Computed properties of In2SbAsS6 (Pmn21)

In2SbAsS6 was built from InSbS3 (Pnma) by replacing 50% of the Sb by Bi in an ordered pattern, then replacing Bi by As.

Our DFT code relaxed the cell in PBEsol, with our DFT code's soft PAW datasets, plane waves to 420 eV, Gaussian smearing of 0.02 eV. That geometry also served for the hybrid HSE06 (VASP).

Computing times, on virtual CPUs of a shared AMD EPYC server
Method | k-points | One run
PBEsol (our DFT code) | 3×6×2 | 62 s on 1 CPU
TASK (GPAW) | 3×6×2 | not given
r2SCAN (our DFT code) | 3×6×2 | 57 s on 2 CPUs
B3LYP (VASP) | 2×3×1 | not given
HSE06 (VASP) | 2×3×1 | not given
One run is the wall time to compute the 20-atom cell from scratch, at fixed geometry with those k-points, plus any analysis of its bands, orbitals and charges, which differs between methods.

An atom moved by 0.9 Å as the cell relaxed, so its bonds may not be those that it was built with. Spin-orbit coupling is left out of the properties listed below, though the crystal holds Sb. The formation energy's elemental references include the S8 molecule.

The crystal is orthorhombic (Pmn21). Its primitive cell in fractional coordinates:
a, b, c = 8.981, 3.779, 13.637 Å; α, β, γ = 90°, 90°, 90°
S 0.5684 0.25 0.3976
S 0.5227 0.75 0.6299
S 0.9316 0.75 0.8976
S 0.9773 0.25 0.1299
S 0.6145 0.25 0.982
S 0.2978 0.75 0.0136
S 0.8855 0.75 0.482
S 0.2022 0.25 0.5136
S 0.8952 0.25 0.691
S 0.2324 0.75 0.2941
S 0.6048 0.75 0.191
S 0.2676 0.25 0.7941
In 0.6846 0.25 0.5661
In 0.3996 0.75 0.4537
In 0.8154 0.75 0.0661
In 0.1004 0.25 0.9537
As 0.4699 0.25 0.1174
As 0.0301 0.75 0.6174
Sb 0.4415 0.75 0.8546
Sb 0.0585 0.25 0.3546

Property | PBEsol | HSE06
Band gap (eV) | 1.25 | 2.01
Formation energy (eV/atom) | −0.407 | n/a
Volume per atom (Å³) | 23.14 | n/a
Bulk modulus (GPa) | 26 | n/a

In PBEsol the gap is nearly direct; the valence edge is mainly S p; the conduction edge is mainly As p and S p.

At 0 K, PBEsol finds a vibration that is very soft or unstable.